Relaxed structures from a DFT study of interstitial Mg in GeSe (Pnma)

They can include metastable forms and reference structures, such as a clean host or a free molecule. Learned potentials proposed many of the starting structures, and made any amorphous part.

A periodic cell (Ge24MgSe24, charge +2), relaxed in r2SCAN+rVV10:
49
Lattice="0 -3.7969 -9.0978 0 -11.3908 0 -10.9665 0 -4.5489" pbc="T T T"
Ge -9.808 -14.35 -13.029
Se -9.231 -12.3 -11.529
Se -9.168 -8.533 -11.499
Se -9.262 -4.769 -11.381
Ge -6.8 -4.706 -10.685
Ge -6.662 -12.289 -10.627
Ge -6.16 -8.455 -10.523
Ge -1.42 -12.219 -9.592
Ge -1.301 -4.874 -9.49
Se -3.916 -12.547 -9.205
Se -7.204 -2.794 -9.051
Se -7.027 -10.364 -9.006
Se -3.908 -8.601 -9.019
Se -7.035 -6.571 -8.951
Se -3.817 -4.804 -8.989
Ge -9.549 -6.634 -8.566
Ge -9.701 -2.843 -8.514
Ge -10.153 -10.417 -8.113
Ge -4.802 -10.671 -7.661
Ge -4.078 -6.719 -7.251
Ge -4.089 -2.895 -7.315
Se -9.354 -4.723 -6.87
Se -9.362 -12.396 -6.772
Se -1.512 -10.459 -6.76
Se -9.378 -8.395 -6.756
Se -1.514 -6.641 -6.822
Se -1.545 -2.881 -6.803
Ge -6.868 -8.385 -6.392
Ge -6.844 -12.371 -6.296
Ge -6.811 -4.673 -6.319
Ge -0.302 -8.491 -5.557
Ge -0.369 -12.359 -5.526
Ge -1.239 -4.748 -5.088
Se -7.335 -10.38 -4.749
Se -7.176 -6.558 -4.634
Se -7.12 -2.825 -4.589
Se -4.201 -8.567 -4.492
Se -3.745 -4.744 -4.54
Se -4.156 -12.345 -4.435
Mg -2.501 -10.42 -4.393
Ge -9.658 -6.589 -4.144
Ge -9.605 -2.825 -4.06
Ge -5.358 -10.442 -3.153
Ge -4.237 -6.628 -2.873
Ge -4.138 -2.863 -2.811
Se -1.771 -6.689 -2.3
Se -1.638 -2.842 -2.216
Se -1.378 -10.464 -2.114
Ge -1.394 -4.811 -0.622

A periodic cell (Ge24MgSe24), relaxed in r2SCAN+rVV10:
49
Lattice="0 -3.7969 -9.0978 0 -11.3908 0 -10.9665 0 -4.5489" pbc="T T T"
Ge -9.961 -14.156 -12.938
Ge -10.217 -10.394 -12.821
Se -9.285 -12.294 -11.424
Se -9.455 -8.364 -11.387
Se -9.23 -4.667 -11.385
Ge -6.965 -8.457 -10.862
Ge -6.695 -4.553 -10.773
Ge -5.923 -11.883 -9.864
Ge -1.412 -8.639 -9.653
Se -3.241 -12.67 -9.169
Se -3.92 -8.71 -9.177
Se -7.101 -6.506 -9.197
Se -3.732 -4.925 -9.06
Se -7.515 -10.098 -9.017
Se -6.938 -2.73 -8.951
Ge -9.643 -6.407 -8.804
Ge -9.51 -2.691 -8.707
Ge -9.998 -10.375 -8.593
Ge -4.606 -10.915 -7.874
Ge -4.169 -6.852 -7.43
Ge -3.929 -2.993 -7.428
Se -9.539 -8.39 -7.059
Se -9.333 -4.606 -7.016
Se -9.393 -12.271 -6.923
Se -1.638 -10.519 -6.716
Se -1.713 -6.768 -6.729
Se -1.527 -3.02 -6.678
Ge -7.08 -8.397 -6.459
Ge -6.929 -12.28 -6.362
Ge -6.857 -4.642 -6.363
Ge -1.284 -12.385 -5.065
Ge -1.396 -8.66 -5.077
Ge -1.422 -4.915 -4.961
Se -7.5 -10.334 -4.773
Se -7.562 -6.513 -4.748
Se -7.172 -2.756 -4.643
Se -3.791 -12.413 -4.53
Se -3.934 -4.85 -4.503
Se -3.94 -8.64 -4.404
Ge -9.652 -2.728 -4.023
Mg -6.757 -8.413 -3.213
Ge -4.026 -10.588 -2.755
Ge -4.173 -2.904 -2.849
Ge -4.043 -6.692 -2.722
Se -1.479 -10.59 -2.31
Se -1.561 -6.678 -2.307
Se -1.668 -2.973 -2.26
Ge -0.77 -8.64 -0.771
Ge -1.24 -1.108 -0.589

A periodic cell (Ge24MgSe24, charge +1, atomic moments summing to 0.5 μB), relaxed in r2SCAN+rVV10:
49
Lattice="0 -3.7969 -9.0978 0 -11.3908 0 -10.9665 0 -4.5489" pbc="T T T"
Ge -9.689 -6.6 -13.112
Ge -9.869 -14.173 -13.023
Ge -9.854 -10.438 -13.049
Se -9.155 -12.308 -11.5
Se -9.358 -8.484 -11.419
Se -9.285 -4.7 -11.427
Ge -6.874 -8.507 -10.839
Ge -6.777 -4.664 -10.822
Ge -5.96 -12.229 -9.937
Se -7.152 -6.581 -9.19
Se -3.779 -8.616 -9.069
Se -3.781 -4.809 -9.052
Se -3.541 -12.403 -9.004
Se -7.257 -10.254 -8.993
Se -7.076 -2.894 -8.995
Ge -9.682 -6.515 -8.778
Ge -9.778 -10.449 -8.702
Ge -9.645 -2.782 -8.706
Ge -4.115 -10.5 -7.369
Ge -4.174 -6.72 -7.405
Ge -4.093 -2.934 -7.362
Se -9.548 -8.481 -7.065
Se -9.396 -12.32 -6.991
Se -9.39 -4.692 -7.016
Se -1.688 -10.468 -6.692
Se -1.721 -6.69 -6.715
Se -1.66 -2.913 -6.695
Ge -7.084 -8.489 -6.576
Ge -6.919 -12.372 -6.435
Ge -6.897 -4.612 -6.429
Ge -1.402 -12.384 -5.003
Ge -1.428 -8.555 -5.044
Ge -1.421 -4.81 -4.996
Se -7.453 -10.424 -4.861
Se -7.438 -6.559 -4.801
Se -7.224 -2.797 -4.671
Se -3.897 -12.395 -4.488
Se -3.917 -4.826 -4.478
Se -3.965 -8.588 -4.395
Mg -6.617 -8.529 -3.371
Ge -4.233 -2.914 -2.814
Ge -4.087 -10.559 -2.739
Ge -4.087 -6.635 -2.701
Se -1.595 -10.512 -2.261
Se -1.609 -6.652 -2.253
Se -1.731 -2.885 -2.256
Ge -0.922 -8.567 -0.68
Ge -1.302 -4.753 -0.568
Ge -1.302 -1.015 -0.572

A periodic cell (Ge24MgSe24, charge +1, atomic moments summing to 0.6 μB), relaxed in r2SCAN+rVV10:
49
Lattice="0 -3.7969 -9.0978 0 -11.3908 0 -10.9665 0 -4.5489" pbc="T T T"
Ge -9.579 -14.223 -13.02
Ge -9.696 -10.363 -13.024
Ge -9.682 -6.587 -12.997
Se -9.362 -12.278 -11.384
Se -9.28 -4.686 -11.371
Se -9.38 -8.375 -11.244
Ge -6.82 -12.217 -10.844
Ge -6.867 -8.423 -10.773
Ge -6.701 -4.693 -10.729
Ge -1.298 -8.54 -9.598
Se -7.19 -2.75 -9.152
Mg -1.992 -14.057 -9.108
Se -3.983 -12.41 -9.071
Se -7.212 -10.36 -9.118
Se -3.79 -8.597 -9.118
Se -3.913 -4.731 -9.078
Se -7.129 -6.57 -9.033
Ge -9.729 -10.431 -8.743
Ge -9.641 -6.551 -8.657
Ge -9.687 -2.91 -8.639
Ge -4.753 -2.926 -7.534
Ge -4.192 -10.501 -7.429
Ge -4.176 -6.671 -7.449
Se -9.309 -12.319 -7.011
Se -9.315 -8.54 -6.997
Se -9.31 -4.696 -6.879
Se -1.742 -10.527 -6.776
Se -1.706 -6.693 -6.793
Se -2.031 -2.962 -6.599
Ge -6.765 -8.453 -6.203
Ge -6.855 -4.688 -6.234
Ge -6.66 -12.276 -6.098
Ge -1.492 -12.395 -5.07
Ge -1.431 -8.613 -5.101
Ge -1.422 -4.869 -5.047
Se -7.255 -6.593 -4.564
Se -3.985 -12.472 -4.546
Se -7.129 -10.344 -4.524
Se -7.211 -2.802 -4.539
Se -3.888 -8.621 -4.449
Se -3.89 -4.927 -4.345
Ge -4.148 -10.609 -2.838
Ge -4.187 -2.951 -2.759
Ge -4.102 -6.843 -2.636
Se -1.581 -10.599 -2.527
Se -1.607 -2.994 -2.318
Se -1.498 -6.611 -2.208
Ge -0.529 -1.112 -1.094
Ge -0.264 -8.21 -0.8

A periodic cell (Ge24MgSe24, charge +1, atomic moments summing to 0.6 μB), relaxed in r2SCAN+rVV10:
49
Lattice="0 -3.7969 -9.0978 0 -11.3908 0 -10.9665 0 -4.5489" pbc="T T T"
Se -9.338 -12.204 -11.386
Se -9.302 -8.432 -11.448
Se -9.236 -4.649 -11.431
Ge -6.846 -12.183 -10.877
Ge -6.837 -8.497 -10.856
Ge -6.691 -4.571 -10.885
Ge -1.364 -4.853 -9.568
Ge -1.399 -12.5 -9.442
Ge -1.343 -8.666 -9.428
Se -3.94 -4.942 -9.361
Se -3.914 -8.683 -9.172
Se -7.169 -6.541 -9.201
Se -7.264 -2.743 -9.221
Se -4.005 -12.3 -9.083
Se -7.209 -10.33 -9.121
Ge -9.676 -10.359 -8.498
Ge -9.699 -6.636 -8.387
Ge -10.185 -2.793 -8.235
Ge -4.913 -6.821 -7.869
Ge -5.315 -2.45 -7.657
Ge -4.22 -10.454 -7.362
Se -1.658 -6.608 -6.851
Se -9.281 -12.236 -6.807
Se -1.692 -10.467 -6.827
Se -9.233 -8.49 -6.762
Se -9.364 -4.721 -6.768
Mg -3.598 -4.429 -6.847
Se -1.505 -2.906 -6.816
Ge -6.826 -12.182 -6.215
Ge -6.881 -4.657 -6.231
Ge -6.732 -8.461 -6.13
Ge -0.732 -4.806 -5.325
Ge -1.24 -12.371 -5.164
Ge -1.285 -8.493 -5.19
Se -7.125 -2.736 -4.591
Se -3.675 -12.435 -4.517
Se -3.726 -8.635 -4.514
Se -7.066 -6.507 -4.537
Se -7.035 -10.225 -4.35
Se -3.379 -4.871 -4.363
Ge -9.579 -10.301 -3.995
Ge -9.589 -6.557 -4.025
Ge -9.644 -2.737 -4.017
Ge -3.963 -2.953 -2.85
Ge -4.019 -10.563 -2.819
Ge -4.075 -6.796 -2.811
Se -1.574 -10.517 -2.136
Se -1.491 -2.981 -2.147
Se -1.606 -6.785 -2.021

A periodic cell (Ge24MgSe24), relaxed in r2SCAN+rVV10:
49
Lattice="0 -3.7969 -9.0978 0 -11.3908 0 -10.9665 0 -4.5489" pbc="T T T"
Ge -9.6 -14.463 -12.986
Se -9.325 -12.478 -11.411
Se -9.267 -4.973 -11.394
Ge -6.818 -12.389 -10.91
Se -9.478 -8.636 -10.871
Ge -6.971 -8.545 -10.864
Ge -6.776 -4.837 -10.824
Ge -1.57 -8.547 -9.704
Ge -1.383 -12.336 -9.644
Ge -1.328 -4.75 -9.557
Se -7.031 -10.512 -9.205
Se -7.034 -2.892 -9.191
Se -7.068 -6.692 -9.084
Se -3.768 -12.404 -8.989
Se -3.882 -8.601 -8.959
Se -3.8 -4.804 -8.982
Ge -9.527 -10.553 -8.909
Ge -9.56 -6.751 -8.664
Ge -9.496 -2.864 -8.647
Ge -4.154 -10.55 -7.269
Ge -4.15 -6.673 -7.269
Ge -4.129 -2.935 -7.297
Se -9.188 -12.374 -6.99
Se -9.194 -8.645 -6.964
Se -9.182 -4.756 -6.949
Se -1.665 -10.474 -6.703
Se -1.669 -6.683 -6.709
Se -1.635 -2.893 -6.707
Ge -6.738 -12.383 -6.265
Ge -6.72 -4.809 -6.263
Ge -6.716 -8.598 -6.209
Ge -1.302 -12.379 -5.029
Ge -1.358 -8.563 -5.022
Ge -1.318 -4.793 -5.017
Mg -9.66 -7.527 -4.584
Se -7.128 -6.692 -4.597
Se -7.112 -2.901 -4.596
Se -3.792 -12.4 -4.463
Se -7.142 -10.53 -4.545
Se -3.854 -8.62 -4.498
Se -3.84 -4.79 -4.536
Ge -9.601 -2.474 -4.548
Ge -10.128 -4.957 -4.244
Ge -4.33 -6.704 -2.881
Ge -4.177 -10.508 -2.79
Ge -4.228 -2.92 -2.831
Se -1.668 -10.456 -2.159
Se -1.763 -6.653 -2.193
Se -1.7 -2.847 -2.188

A periodic cell (Ge24MgSe24), relaxed in r2SCAN+rVV10:
49
Lattice="0 -3.7969 -9.0978 0 -11.3908 0 -10.9665 0 -4.5489" pbc="T T T"
Ge -9.731 -10.409 -13.125
Ge -9.845 -6.709 -13.102
Se -9.415 -12.318 -11.477
Se -9.702 -4.75 -11.5
Se -9.424 -8.558 -11.383
Ge -6.92 -12.272 -10.789
Ge -4.927 -4.966 -10.815
Ge -6.944 -8.467 -10.715
Mg -7.434 -4.817 -10.559
Ge -1.446 -12.349 -9.604
Ge -1.562 -8.653 -9.521
Se -3.92 -12.435 -9.079
Se -7.263 -10.409 -9.111
Se -7.21 -2.714 -9.094
Se -4.017 -8.513 -8.945
Se -7.398 -6.756 -8.925
Se -3.579 -4.937 -8.872
Ge -9.655 -2.791 -8.561
Ge -9.734 -10.43 -8.544
Ge -9.837 -6.724 -8.411
Ge -4.214 -10.526 -7.362
Ge -4.175 -2.902 -7.355
Ge -4.177 -6.809 -6.969
Se -1.683 -10.388 -6.886
Se -9.413 -4.706 -6.865
Se -1.664 -2.902 -6.875
Se -9.374 -12.306 -6.847
Se -9.496 -8.604 -6.741
Se -1.647 -6.703 -6.747
Ge -6.913 -12.311 -6.183
Ge -6.994 -8.523 -6.214
Ge -6.942 -4.657 -6.231
Ge -1.101 -12.32 -5.339
Ge -1.184 -4.773 -5.16
Ge -1.491 -8.571 -5.057
Se -3.62 -12.334 -4.752
Se -4.029 -8.455 -4.843
Se -7.255 -6.58 -4.577
Se -7.262 -10.464 -4.473
Se -3.796 -4.732 -4.509
Se -7.344 -2.785 -4.506
Ge -9.769 -10.427 -4.079
Ge -3.694 -2.737 -3.084
Ge -4.35 -6.723 -2.968
Ge -4.005 -10.565 -2.883
Se -1.607 -10.509 -2.187
Se -1.887 -6.698 -2.193
Se -1.478 -2.915 -2.196
Ge -1.091 -0.946 -0.582

A periodic cell (Ge24MgSe24, charge +1, atomic moments summing to 0.6 μB), relaxed in r2SCAN+rVV10:
49
Lattice="0 -3.7969 -9.0978 0 -11.3908 0 -10.9665 0 -4.5489" pbc="T T T"
Se -9.771 -4.765 -11.557
Se -9.431 -12.313 -11.48
Se -9.432 -8.533 -11.423
Ge -6.943 -12.243 -10.779
Ge -5.038 -5.026 -10.844
Ge -6.969 -8.462 -10.746
Mg -7.547 -4.713 -10.54
Ge -1.43 -12.347 -9.575
Ge -1.498 -8.654 -9.484
Se -3.92 -12.43 -9.086
Se -7.279 -10.385 -9.114
Se -7.21 -2.673 -9.065
Se -3.988 -8.563 -9.004
Se -7.357 -6.716 -8.972
Se -3.661 -4.917 -8.891
Ge -9.737 -10.413 -8.527
Ge -9.661 -2.772 -8.526
Ge -9.8 -6.706 -8.412
Ge -4.247 -10.541 -7.377
Ge -4.219 -2.868 -7.348
Ge -4.235 -6.852 -7.121
Se -1.708 -10.394 -6.873
Se -9.376 -4.702 -6.859
Se -1.702 -2.919 -6.88
Se -9.379 -12.282 -6.824
Se -9.47 -8.586 -6.748
Se -1.728 -6.722 -6.745
Ge -6.911 -12.294 -6.182
Ge -6.963 -8.521 -6.2
Ge -6.904 -4.683 -6.224
Ge -1.041 -12.338 -5.363
Ge -1.193 -4.783 -5.176
Ge -1.418 -8.579 -5.06
Se -3.586 -12.368 -4.758
Se -3.946 -8.522 -4.613
Se -7.233 -6.596 -4.561
Se -7.25 -10.457 -4.456
Se -3.807 -4.757 -4.474
Se -7.278 -2.794 -4.516
Ge -9.769 -10.416 -4.096
Ge -9.776 -2.929 -4.08
Ge -9.718 -6.613 -4.045
Ge -3.691 -2.777 -3.093
Ge -4.001 -10.602 -2.954
Ge -4.298 -6.696 -2.825
Se -1.642 -10.478 -2.201
Se -1.82 -6.679 -2.15
Se -1.488 -2.926 -2.182
Ge -1.149 -0.952 -0.589

A periodic cell (Ge48MgSe48, charge +2), relaxed in r2SCAN+rVV10:
97
Lattice="-10.9665 0 9.0978 10.9665 0 9.0978 0 11.3908 9.0978" pbc="T T T"
Se -1.641 0.941 2.308
Ge -1.372 2.863 3.992
Se 3.768 0.94 4.59
Ge 1.255 0.942 5.023
Ge 1.321 4.854 5.066
Ge -4.097 0.945 6.251
Se 1.653 2.868 6.721
Se -1.508 0.943 6.776
Se -1.529 4.862 6.779
Se 1.629 6.652 6.841
Ge 4.291 2.832 7.54
Ge -0.485 3.062 8.16
Ge -1.381 6.679 8.599
Se -7.256 0.945 8.986
Se -4.045 2.827 9.142
Se 7.047 2.843 9.148
Se 3.87 4.749 9.134
Se -3.88 6.599 9.142
Se 3.863 0.943 9.187
Mg -2.302 0.938 9.268
Ge 1.306 8.525 9.641
Ge 1.402 4.704 9.723
Ge -9.801 0.946 9.773
Ge 1.355 0.943 9.823
Ge -5.169 0.941 10.517
Ge 6.817 4.778 10.838
Ge -4.15 8.489 10.846
Ge 6.804 0.945 10.862
Ge -4.151 4.688 10.868
Se 1.601 6.619 11.348
Se -9.4 2.866 11.395
Se 1.676 2.862 11.444
Se -1.643 4.686 11.368
Se -1.644 8.522 11.391
Se 1.562 10.415 11.392
Se -1.408 0.94 11.607
Ge -6.912 2.845 11.994
Ge 4.201 2.853 11.998
Ge -6.814 6.646 11.964
Ge 4.142 6.634 11.952
Ge 4.051 10.429 11.992
Ge -1.356 6.594 13.062
Ge -1.373 10.416 13.094
Ge -1.351 2.898 13.169
Se 3.893 0.944 13.686
Se -3.88 2.827 13.661
Se 7.103 2.86 13.673
Se -7.131 4.748 13.666
Se 3.858 4.757 13.671
Se -3.861 6.637 13.71
Se 7.107 6.637 13.705
Se -7.104 8.524 13.678
Se 3.831 8.525 13.662
Se -3.864 10.421 13.675
Ge 1.374 0.949 14.223
Ge 1.332 4.727 14.241
Ge 1.316 8.425 14.165
Ge -4.124 0.941 15.357
Ge -4.147 4.719 15.372
Ge 6.872 4.715 15.419
Ge -4.089 8.563 15.422
Ge 6.815 8.551 15.369
Se 1.659 10.408 15.818
Se -1.645 0.939 15.946
Se 1.615 2.841 15.935
Se 1.633 6.631 15.941
Se -1.526 8.412 15.873
Se -1.648 4.715 15.986
Se 9.312 8.552 15.987
Ge 4.124 2.921 16.459
Ge -6.833 6.64 16.496
Ge 4.137 6.637 16.504
Ge -6.851 10.359 16.453
Ge 4.314 10.444 16.65
Ge -0.482 10.223 17.246
Ge -1.409 2.822 17.661
Ge -1.379 6.593 17.693
Ge 9.549 10.446 17.662
Se 3.814 4.75 18.211
Se -3.88 6.672 18.231
Se -7.156 8.524 18.204
Se 3.875 8.526 18.24
Se -4.048 10.448 18.234
Se 7.04 10.431 18.25
Ge 1.307 4.755 18.742
Ge 1.406 8.568 18.825
Ge -4.155 8.581 19.955
Se -1.645 4.752 20.482
Se 1.611 6.654 20.453
Se -1.648 8.586 20.461
Se 1.675 10.419 20.544
Ge 4.196 10.427 21.095
Ge -1.355 6.681 22.152
Ge -1.358 10.374 22.266
Se -3.886 10.445 22.757
Ge 1.335 8.552 23.332
Se 1.61 10.442 25.029

A periodic cell (Ge48MgSe48), relaxed in r2SCAN+rVV10:
97
Lattice="-10.9665 0 9.0978 10.9665 0 9.0978 0 11.3908 9.0978" pbc="T T T"
Se -1.509 1.085 2.139
Ge -1.279 2.855 4.001
Se 3.89 0.981 4.554
Ge 1.376 0.956 5.102
Ge 1.342 4.682 5.053
Ge -4.136 0.848 6.046
Se 1.35 6.619 6.689
Se -1.63 0.872 6.766
Se 1.616 2.84 6.819
Se -1.637 4.713 6.812
Ge 4.114 2.819 7.458
Ge -1.35 2.784 8.469
Ge -1.33 6.63 8.504
Se 7.15 2.955 9.026
Se 3.855 0.88 9.088
Se -7.05 0.981 9.051
Se -3.846 2.813 9.062
Se -3.844 6.631 9.075
Se 3.774 4.524 9.308
Ge -9.545 0.983 9.628
Ge 1.357 0.878 9.676
Ge 1.383 8.621 9.688
Ge 1.288 4.596 9.755
Ge -4.146 0.946 10.774
Ge -4.112 4.729 10.753
Ge -4.064 8.553 10.775
Ge 6.913 0.937 10.927
Ge 6.894 4.628 10.892
Se -1.526 8.59 11.206
Se -9.269 2.87 11.333
Se -1.578 4.707 11.299
Se 1.629 6.629 11.349
Se -1.64 0.946 11.392
Se 1.639 10.519 11.388
Se 1.574 2.715 11.466
Ge 4.121 2.77 11.897
Ge 4.144 6.631 11.861
Ge 4.15 10.487 11.916
Ge -6.773 2.88 11.975
Ge -6.814 6.627 11.954
Ge -1.155 6.695 12.877
Ge -1.345 10.528 12.912
Ge -1.292 2.849 13.042
Se -3.847 10.642 13.185
Se -3.692 6.732 13.39
Se 7.156 2.873 13.636
Se 3.941 4.721 13.57
Se 3.911 8.544 13.571
Se 3.879 0.882 13.658
Se -3.825 2.906 13.728
Se -7.094 4.772 13.683
Se 7.117 6.668 13.692
Se -7.084 8.481 13.692
Ge 1.462 4.717 14.111
Ge 1.417 8.555 14.121
Ge 1.385 0.905 14.224
Ge -3.643 4.951 15.107
Ge -3.949 8.506 15.268
Ge 6.839 4.73 15.369
Ge 6.826 8.569 15.397
Ge -4.089 0.98 15.463
Se -1.338 4.807 15.837
Se 1.713 6.642 15.809
Se 1.677 2.85 15.865
Se -1.506 8.511 15.928
Se 1.647 10.418 15.868
Se -1.584 0.991 15.961
Se 9.32 8.575 15.95
Ge 4.178 2.85 16.426
Ge 4.202 6.647 16.44
Ge -4.897 6.529 16.464
Ge -6.822 10.425 16.493
Ge 4.14 10.425 16.456
Mg -7.4 6.543 16.902
Ge -0.948 6.672 17.548
Ge -1.306 10.444 17.608
Ge -1.352 2.878 17.67
Ge 9.617 10.461 17.662
Se 3.914 4.749 18.129
Se 3.89 8.521 18.145
Se -3.821 10.415 18.202
Se 7.115 10.491 18.222
Se -7.085 8.655 18.308
Se -3.506 6.617 18.443
Ge 1.424 4.743 18.729
Ge 1.404 8.509 18.748
Ge -4.093 8.645 20.002
Se 1.66 6.625 20.448
Se 1.64 10.376 20.46
Se -1.58 4.767 20.559
Se -1.607 8.572 20.558
Ge 4.161 10.372 21.076
Ge -1.33 10.485 22.238
Ge -1.358 6.667 22.269
Se -3.84 10.494 22.813
Ge 1.35 8.568 23.264
Se 1.626 10.405 25.033

A periodic cell (Ge48MgSe48, charge +1, atomic moments summing to 0.6 μB), relaxed in r2SCAN+rVV10:
97
Lattice="-10.9665 0 9.0978 10.9665 0 9.0978 0 11.3908 9.0978" pbc="T T T"
Se -1.591 0.979 2.232
Ge -1.319 2.808 4.023
Se 3.879 0.972 4.553
Ge 1.324 4.67 5.028
Ge 1.374 0.946 5.109
Ge -4.124 0.888 6.219
Se 1.272 6.625 6.644
Se -1.62 0.891 6.822
Se 1.606 2.839 6.812
Se -1.678 4.703 6.803
Ge 4.099 2.812 7.427
Ge -1.352 2.816 8.501
Ge -1.343 6.621 8.473
Se 3.857 0.885 9.083
Se -7.085 0.971 9.064
Se -3.858 2.819 9.066
Se 7.133 2.859 9.1
Se -3.859 6.627 9.077
Se 3.804 4.563 9.242
Ge -9.579 0.98 9.646
Ge 1.358 0.882 9.666
Ge 1.304 4.616 9.719
Ge 1.352 8.629 9.689
Ge -4.153 0.943 10.765
Ge 6.857 0.916 10.812
Ge -4.111 4.728 10.76
Ge -4.091 8.522 10.773
Ge 6.859 4.597 10.935
Se -1.547 8.572 11.248
Se -9.301 2.86 11.35
Se -1.566 4.687 11.271
Se 1.615 6.63 11.332
Se -1.641 0.92 11.364
Se 1.581 2.737 11.433
Se 1.621 10.511 11.397
Ge 4.114 2.781 11.905
Ge 4.126 6.634 11.871
Ge 4.134 10.479 11.916
Ge -6.797 2.882 11.981
Ge -6.836 6.627 11.96
Ge -1.092 6.646 12.855
Ge -1.268 2.824 13.004
Ge -1.301 10.45 12.992
Se -3.645 6.658 13.409
Se -3.826 10.466 13.524
Se 3.911 4.721 13.572
Se 3.898 8.54 13.578
Se 3.878 0.896 13.652
Se 7.123 2.812 13.656
Se -3.826 2.866 13.679
Se -7.106 4.775 13.699
Se 7.083 6.635 13.669
Se -7.099 8.478 13.699
Ge 1.433 4.722 14.134
Ge 1.412 8.542 14.135
Ge 1.382 0.922 14.21
Ge -3.686 4.862 15.123
Ge -3.871 8.452 15.199
Ge -4.119 0.951 15.419
Ge 6.793 4.707 15.359
Ge 6.79 8.55 15.367
Se 1.693 6.635 15.833
Se -1.611 0.959 15.949
Se 1.66 2.851 15.871
Se -1.391 4.737 15.915
Se -1.485 8.514 15.92
Se 9.287 8.549 15.91
Se 1.64 10.407 15.874
Ge -4.975 6.506 16.445
Ge 4.157 2.848 16.451
Ge 4.189 6.636 16.457
Ge -6.847 10.437 16.488
Ge 4.133 10.414 16.462
Mg -7.5 6.597 16.856
Ge -1.013 6.648 17.568
Ge 9.621 10.418 17.623
Ge -1.326 2.792 17.69
Ge -1.322 10.444 17.654
Se 3.896 4.747 18.154
Se 3.885 8.514 18.161
Se -3.843 10.4 18.186
Se 7.112 10.44 18.187
Se -7.108 8.663 18.288
Se -3.574 6.592 18.419
Ge 1.416 4.74 18.749
Ge 1.403 8.518 18.753
Ge -4.137 8.637 19.992
Se 1.642 6.63 20.459
Se -1.644 8.54 20.534
Se 1.646 10.389 20.46
Se -1.618 4.717 20.551
Ge 4.162 10.38 21.08
Ge -1.341 10.45 22.21
Ge -1.396 6.637 22.256
Se -3.854 10.474 22.78
Ge 1.33 8.589 23.232
Se 1.612 10.417 25.014

A periodic cell (Ge24MgSe24, charge +2), relaxed in r2SCAN+rVV10:
49
Lattice="0 -3.7969 -9.0978 0 -11.3908 0 -10.9665 0 -4.5489" pbc="T T T"
Ge -9.78 -14.242 -13.057
Ge -9.82 -10.448 -13.073
Se -9.32 -8.508 -11.489
Se -9.253 -4.742 -11.468
Se -9.458 -12.332 -11.362
Ge -6.828 -8.506 -10.832
Ge -6.773 -4.668 -10.836
Ge -7.109 -12.301 -10.56
Ge -1.322 -8.53 -9.553
Ge -1.341 -12.369 -9.52
Ge -1.335 -4.805 -9.513
Se -7.154 -6.601 -9.187
Se -3.837 -12.38 -9.062
Se -7.277 -10.367 -9.084
Se -3.822 -8.605 -9.089
Se -3.845 -4.794 -9.064
Se -7.231 -2.829 -9.068
Ge -9.654 -6.557 -8.66
Ge -9.802 -10.461 -8.553
Ge -9.76 -2.838 -8.493
Ge -4.121 -10.48 -7.38
Ge -4.159 -6.72 -7.392
Ge -4.179 -2.905 -7.397
Se -9.487 -8.491 -6.975
Se -9.337 -12.316 -6.856
Se -1.642 -6.626 -6.857
Se -9.273 -4.743 -6.894
Se -1.617 -10.499 -6.83
Se -1.708 -2.878 -6.748
Ge -7.058 -8.478 -6.558
Ge -6.817 -12.33 -6.346
Ge -6.768 -4.664 -6.314
Ge -0.913 -8.538 -5.357
Ge -1.304 -12.365 -5.088
Ge -1.299 -4.772 -5.106
Se -7.312 -10.36 -4.762
Se -7.317 -6.628 -4.724
Se -7.106 -2.808 -4.614
Se -3.762 -12.383 -4.475
Se -3.75 -4.795 -4.466
Se -3.435 -8.597 -4.447
Ge -9.596 -2.81 -4.104
Mg -5.845 -8.505 -3.722
Ge -3.934 -10.54 -2.778
Ge -3.89 -6.64 -2.752
Ge -4.087 -2.898 -2.795
Se -1.563 -10.491 -2.119
Se -1.524 -6.655 -2.122
Se -1.623 -2.867 -2.149

A periodic cell (Ge24MgSe24, charge +2), relaxed in r2SCAN+rVV10:
49
Lattice="0 -3.7969 -9.0978 0 -11.3908 0 -10.9665 0 -4.5489" pbc="T T T"
Ge -9.385 -6.597 -12.823
Se -9.333 -12.32 -11.505
Se -9.314 -8.533 -11.379
Se -9.192 -4.666 -11.361
Ge -6.811 -12.203 -10.938
Ge -6.67 -4.733 -10.765
Ge -6.813 -8.467 -10.734
Ge -1.385 -12.367 -9.621
Ge -1.572 -8.626 -9.577
Ge -1.638 -4.708 -9.535
Se -7.219 -10.395 -9.161
Se -6.992 -2.754 -9.238
Se -7.222 -6.594 -9.077
Se -3.825 -12.39 -8.986
Se -3.956 -8.637 -8.928
Se -3.988 -4.812 -8.896
Ge -9.429 -2.79 -8.859
Ge -9.713 -10.396 -8.591
Ge -9.745 -6.662 -8.604
Ge -4.13 -10.56 -7.266
Ge -4.174 -2.858 -7.278
Ge -4.176 -6.767 -7.187
Se -9.097 -12.325 -7.038
Se -9.249 -4.641 -7.034
Se -9.4 -8.523 -6.886
Se -1.64 -10.492 -6.708
Se -1.665 -6.675 -6.726
Se -1.691 -2.903 -6.744
Ge -6.899 -8.435 -6.324
Ge -6.774 -4.699 -6.274
Ge -6.506 -12.181 -6.188
Mg -10.63 -2.688 -6
Ge -1.389 -12.4 -5.047
Ge -1.347 -8.564 -5.043
Ge -1.445 -4.764 -5.014
Se -3.927 -12.377 -4.555
Se -7.146 -10.329 -4.584
Se -7.273 -6.564 -4.634
Se -3.939 -4.862 -4.573
Se -7.036 -2.8 -4.564
Se -3.824 -8.615 -4.506
Ge -9.613 -10.445 -4.075
Ge -9.749 -6.622 -4.053
Ge -4.66 -2.948 -3.028
Ge -4.259 -10.508 -2.851
Ge -4.248 -6.735 -2.842
Se -1.795 -10.496 -2.174
Se -1.776 -6.672 -2.195
Se -2.064 -2.893 -2.122
